Relaxed structures: Hf2TiCN2

One point defect at a time was put into Hf2TiCN2: C vacancy; N vacancy; C-on-N antisite. The perfect cell has 30 atoms. Its lattice was held, and the atoms relaxed.

A neutral C vacancy in Hf2TiCN2 (I4/mmm), 30-atom cell, relaxed in PBE:
{"group": "I4/m", "cell": {"a": 7.06, "c": 13.714}, "sites": [["C", "8h", 0.1036, 0.6993, 0], ["Hf", "4e", 0, 0, 0.3368], ["Hf", "16i", 0.1024, 0.6989, 0.1608], ["N", "4e", 0, 0, 0.1716], ["N", "16i", 0.0993, 0.7005, 0.3335], ["Ti", "2a", 0, 0, 0], ["Ti", "8h", 0.1102, 0.684, 0.5]]}

A neutral N vacancy in Hf2TiCN2 (I4/mmm), 30-atom cell, relaxed in PBE:
{"group": "I4", "cell": {"a": 7.06, "c": 13.714}, "sites": [["C", "2a", 0, 0, 0.7], ["C", "8c", 0.0998, 0.7007, 0.2003], ["Hf", "2a", 0, 0, 0.5425], ["Hf", "2a", 0, 0, 0.8605], ["Hf", "8c", 0.1008, 0.6987, 0.0396], ["Hf", "8c", 0.1051, 0.6937, 0.3613], ["N", "2a", 0, 0, 0.0336], ["N", "8c", 0.0998, 0.6978, 0.8667], ["N", "8c", 0.1003, 0.7001, 0.5337], ["Ti", "2a", 0, 0, 0.1942], ["Ti", "8c", 0.1004, 0.6987, 0.6991]]}

A neutral C-on-N antisite in Hf2TiCN2 (I4/mmm), 30-atom cell, relaxed in PBE:
{"group": "I4", "cell": {"a": 7.06, "c": 13.714}, "sites": [["C", "2a", 0, 0, 0.3661], ["C", "2a", 0, 0, 0.6995], ["C", "8c", 0.1005, 0.6991, 0.1998], ["Hf", "2a", 0, 0, 0.5361], ["Hf", "2a", 0, 0, 0.8601], ["Hf", "8c", 0.0988, 0.7005, 0.3608], ["Hf", "8c", 0.1, 0.7, 0.0396], ["N", "2a", 0, 0, 0.0328], ["N", "8c", 0.1003, 0.6986, 0.5339], ["N", "8c", 0.1004, 0.7018, 0.8669], ["Ti", "2a", 0, 0, 0.2021], ["Ti", "8c", 0.0997, 0.7005, 0.6998]]}
